Computed properties of BaRh (P63/mmc)

This crystal was built from BaPt (P63/mmc) by replacing Pt by Rh.

The geometry is from r2SCAN (500 eV cutoff) under symmetry constraints. Values from the hybrid HSE06, PBEsol and the machine-learned potential MACE-MPA-0 follow a separate relaxation.

Computing times, on virtual CPUs of a shared Intel Xeon server
Method | k-points | One run
r2SCAN | 9×9×7 | 46 s on 1 CPU
PBEsol | 9×9×7 | 36 s on 1 CPU
r2SCAN+rVV10 | 9×9×7 | 36 s on 1 CPU
HSE06 | 9×9×7 | 54 s on 8 CPUs
HSE03 | 9×9×7 | 42 s on 8 CPUs
MACE-MPA-0 | n/a | under 1 s on 1 CPU
PBEsol+DMFT (w2dynamics) | 10×10×10 | not given
One run is the wall time to compute the 4-atom cell from scratch, at fixed geometry with those k-points, plus any analysis of its bands, orbitals and charges, which differs between methods. DMFT's k-points and times are for primitive cells, which can have fewer atoms, and one run covers its bands and all the iterations of its loop.

HSE06 tends to make a metal's bands too wide and its moments too large, so a GGA is often nearer to measurement. The density of states is a broadened average over interpolated bands, and can be 20% or more from the value at the Fermi level itself.

The crystal is hexagonal (P63/mmc). Its primitive cell in extended XYZ format, in Å:
4
Lattice="5.3175 0 0 -2.6588 4.6051 0 0 0 4.8914" pbc="T T T"
Ba 0 3.07 1.223
Ba 2.659 1.535 3.669
Rh 0 0 0
Rh 0 0 2.446

Property | Method and value
Formation energy (eV/atom) | r2SCAN gives −0.214, HSE06 gives −0.232, PBEsol gives −0.106, MACE-MPA-0 gives −0.122
Volume per atom (Å³) | r2SCAN gives 29.94, HSE06 gives 30.14, PBEsol gives 28.62, MACE-MPA-0 gives 31.47
Bulk modulus (GPa) | HSE06 gives 48, PBEsol gives 53, MACE-MPA-0 gives 41
Density of states at E_F (states/eV per atom) | r2SCAN gives 0.57, HSE06 gives 0.42, PBEsol gives 0.63
Shear modulus (GPa) | HSE06 gives 16, PBEsol gives 16, MACE-MPA-0 gives 15
Debye temperature from elasticity (K) | HSE06 gives 167, PBEsol gives 168, MACE-MPA-0 gives 160
Highest phonon at Γ (cm⁻¹) | r2SCAN gives 285, HSE06 gives 298, PBEsol gives 289, MACE-MPA-0 gives 252

It has no band gap in r2SCAN. It has none in HSE06 or HSE03 either. Dynamical mean-field theory (PBEsol+DMFT in w2dynamics; U = 4.5 eV and J = 0.67 eV on Rh d) describes the paramagnet at 600 K. Such results depend on U and J. The paramagnet is a Fermi liquid. It has a mass enhancement of 1.1 and no large unscreened d moment.

At 0 K, r2SCAN finds no imaginary vibration at the zone centre, though MACE-MPA-0 finds it unstable, with imaginary vibration at the zone centre (down to 41i cm⁻¹).